NbMoC2 (P-62m)

This crystal was built from MoC (P-6m2) by replacing 50% of the Mo by Nb in an ordered pattern.

r2SCAN: meta-GGA DFT (our DFT code), gave the structure
HSE06: hybrid DFT (our DFT code), relaxed for itself
PBEsol: plane-wave DFT (our DFT code), relaxed for itself

Computing times, on virtual CPUs of a shared AMD EPYC server
Method | k-points | One run
r2SCAN (our DFT code) | 8×8×6 | 58 s on 1 CPU
r2SCAN (VASP) | 8×8×6 | not given
PBEsol (our DFT code) | 8×8×6 | 30 s on 1 CPU
OFR2 (VASP) | 8×8×6 | not given
r2SCAN+rVV10 (our DFT code) | 8×8×6 | 38 s on 1 CPU
HSE06 (our DFT code) | 8×8×6 | 78 s on 8 CPUs
One run is the wall time to compute the 12-atom cell from scratch, at fixed geometry with those k-points, plus any analysis of its bands, orbitals and charges, which differs between methods.

The formation energy's elemental references include diamond-cubic C. HSE06 tends to make a metal's bands too wide and its moments too large, so a GGA is often nearer to measurement. The density of states is a broadened average over interpolated bands, and can be 20% or more from the value at the Fermi level itself.

The crystal is hexagonal (P-62m). Its primitive cell in extended XYZ format, in Å:
12
Lattice="0 5.1596 0 -4.4683 -2.5798 0 0 0 5.6931" pbc="T T T"
C 0 1.724 1.402
C 0 1.724 4.291
C -2.976 1.718 1.402
C -2.976 1.718 4.291
C -1.493 -0.862 1.402
C -1.493 -0.862 4.291
Nb 0 0 0
Nb -2.979 0 2.847
Nb -1.489 2.58 2.847
Mo 0 0 2.847
Mo -2.979 0 0
Mo -1.489 2.58 0

Formation energy (eV/atom): r2SCAN gives −0.223, HSE06 gives −0.181, PBEsol gives −0.208
Volume per atom (Å³): r2SCAN gives 10.94, HSE06 gives 10.72, PBEsol gives 10.72
Bulk modulus (GPa): r2SCAN gives 317, HSE06 gives 338, PBEsol gives 327
Density of states within 0.4 eV of E_F (states/eV per atom): r2SCAN gives 0.55, HSE06 gives 0.46, PBEsol gives 0.56
Shear modulus (GPa): r2SCAN gives 158, HSE06 gives 166, PBEsol gives 164

It has no band gap in r2SCAN, and the states at the Fermi level are mainly Mo d and Nb d. It has none in HSE06 either.

At 0 K, PBEsol finds no imaginary vibration at the zone centre. Its r2SCAN energy of mixing from MoC and NbC in the P-6m2 structure is +13 meV/atom.